Relaxed structures: SnGe4Te5

The amount of I in SnGe4Te5 was varied, by putting it in place of one Te atom (site 4 of 5) in cells of 30 and 10 atoms. In each cell the atoms and the lattice relaxed.

SnGe4Te5 (R3m), relaxed in LDA (CP2K):
{"group": "R3m", "cell": {"a": 4.192, "c": 53.165}, "sites": [["Ge", "3a", 0, 0, 0.003], ["Ge", "3a", 0, 0, 0.1979], ["Ge", "3a", 0, 0, 0.4012], ["Ge", "3a", 0, 0, 0.7996], ["Sn", "3a", 0, 0, 0.6005], ["Te", "3a", 0, 0, 0.0953], ["Te", "3a", 0, 0, 0.299], ["Te", "3a", 0, 0, 0.4936], ["Te", "3a", 0, 0, 0.697], ["Te", "3a", 0, 0, 0.8918]]}

I substituting for Te (site 4 of 5) in SnGe4Te5 (R3m), 6.67% I, relaxed in rev-vdW-DF2 (VASP):
30
Lattice="-6.3668 3.6338 0.024 6.4032 3.6969 -0.0479 -2.0299 -1.172 -18.2405" pbc="T T T"
Ge 4.295 2.564 -18.074
Ge 0.111 2.417 -18.05
Ge -4.076 2.52 -18.032
Te -6.28 3.672 -16.501
Te -2.011 3.712 -16.519
Te 2.223 3.732 -16.549
Ge -2.038 1.262 -14.514
Ge -4.146 4.914 -14.514
Ge 0.107 4.935 -14.49
Te -4.167 2.467 -12.962
Te 0.089 2.485 -12.986
Te 4.343 2.51 -13.01
Ge -6.294 3.669 -10.973
Ge -2.042 3.694 -10.998
Ge 2.214 3.721 -11.021
Te 0.09 4.925 -9.464
Te -2.062 1.25 -9.443
Te -4.169 4.899 -9.443
Ge -4.198 2.449 -7.508
Ge 0.064 2.469 -7.503
Ge 4.316 2.497 -7.527
Te 2.19 3.705 -5.961
Te -6.32 3.657 -5.913
Te -2.071 3.677 -5.946
Sn -1.982 1.146 -3.756
Sn 2.148 1.386 -3.779
Sn -0.09 4.821 -3.771
I -4.249 2.42 -1.852
Te 0.013 2.441 -1.861
Te 4.267 2.467 -1.885

I substituting for Te (site 4 of 5) in SnGe4Te5 (R3m), 6.67% I, relaxed in LDA (CP2K):
30
Lattice="-6.2617 3.5726 0.0254 6.2986 3.6365 -0.0508 -1.9883 -1.148 -17.8256" pbc="T T T"
Ge 0.116 2.386 -17.658
Ge 4.236 2.522 -17.683
Ge -4.004 2.48 -17.634
Te 2.198 3.674 -16.171
Te -6.168 3.618 -16.12
Te -1.968 3.655 -16.14
Ge -2 1.242 -14.2
Ge -4.074 4.834 -14.2
Ge 0.113 4.857 -14.176
Te -4.09 2.43 -12.661
Te 0.096 2.448 -12.686
Te 4.28 2.474 -12.711
Ge -2.008 3.633 -10.76
Ge 2.179 3.661 -10.784
Ge -6.189 3.608 -10.733
Te -2.023 1.231 -9.217
Te -4.095 4.82 -9.217
Te 0.093 4.846 -9.24
Ge 4.244 2.455 -7.363
Ge -4.131 2.407 -7.343
Ge 0.062 2.427 -7.338
Te -6.214 3.596 -5.759
Te -2.035 3.617 -5.793
Te 2.156 3.645 -5.81
Sn -1.954 1.133 -3.672
Sn 2.116 1.357 -3.697
Sn -0.074 4.749 -3.688
I -4.171 2.384 -1.785
Te 0.02 2.405 -1.817
Te 4.205 2.43 -1.843

I substituting for Te (site 4 of 5) in SnGe4Te5 (R3m), 20% I, relaxed in rev-vdW-DF2 (VASP):
10
Lattice="4.1636 0 0 -2.0818 -3.6058 0 0 2.4039 -19.157" pbc="T T T"
Ge 2.082 -1.202 -18.774
Te 0 0 -17.203
Ge 2.082 1.202 -15.147
Te 2.082 -1.202 -13.57
Ge 0 0 -11.57
Te 2.082 1.202 -9.955
Ge 2.082 -1.202 -8.017
Te 0 0 -6.324
Sn 0 -2.404 -4.186
I 2.082 -1.202 -1.825

I substituting for Te (site 4 of 5) in SnGe4Te5 (R3m), 20% I, relaxed in LDA (CP2K):
10
Lattice="4.1026 0 0 -2.0513 -3.553 0 0 2.3686 -18.6444" pbc="T T T"
Ge 2.051 -1.184 -18.296
Te 0 0 -16.735
Ge 2.051 1.184 -14.769
Te 2.051 -1.184 -13.193
Ge 0 0 -11.283
Te 2.051 1.184 -9.664
Ge 2.051 -1.184 -7.817
Te 0 0 -6.122
Sn 0 -2.369 -4.079
I 2.051 -1.184 -1.759
